Computed properties of W8CoPdSi2 (P422)

W8CoPdSi2 was derived from W8CoNiSi2 (P422; itself made from Nb4NiSi by substitution) by replacing Ni by Pd.

PBEsol: plane-wave DFT (VASP), gave the structure
SevenNet-0: machine-learned potential, relaxed for itself

Computing times, on virtual CPUs of a shared server
Method | k-points | One run
PBEsol (VASP) | 5×5×7 | 1.7 min on 4 CPUs
SevenNet-0 | n/a | under 1 s on 1 CPU
One run is the wall time to compute the 12-atom cell from scratch, at fixed geometry with those k-points, plus any analysis of its bands, orbitals and charges, which differs between methods.

The density of states is a broadened average over interpolated bands, and can be 20% or more from the value at the Fermi level itself. The properties listed below are for a state with no moment on Co.

Formation energy (eV/atom): PBEsol gives −0.041, SevenNet-0 gives −0.070
Volume per atom (Å³): PBEsol gives 14.50, SevenNet-0 gives 14.86
Bulk modulus (GPa): SevenNet-0 gives 262
Density of states within 0.4 eV of E_F (states/eV per atom): PBEsol gives 0.53

It has no band gap in PBEsol, and the states at the Fermi level are mainly W d.

At 0 K, SevenNet-0 finds no imaginary vibration in a supercell of 24 atoms.

{"space_group": "P422 (No. 89)", "abc_angstrom": [5.971, 5.971, 4.881], "angles": [90, 90, 90], "sites": [["Si", "1d", 0.5, 0.5, 0.5], ["Si", "1c", 0.5, 0.5, 0], ["Co", "1b", 0, 0, 0.5], ["Pd", "1a", 0, 0, 0], ["W", "8p", 0.3455, 0.16, 0.2561]]}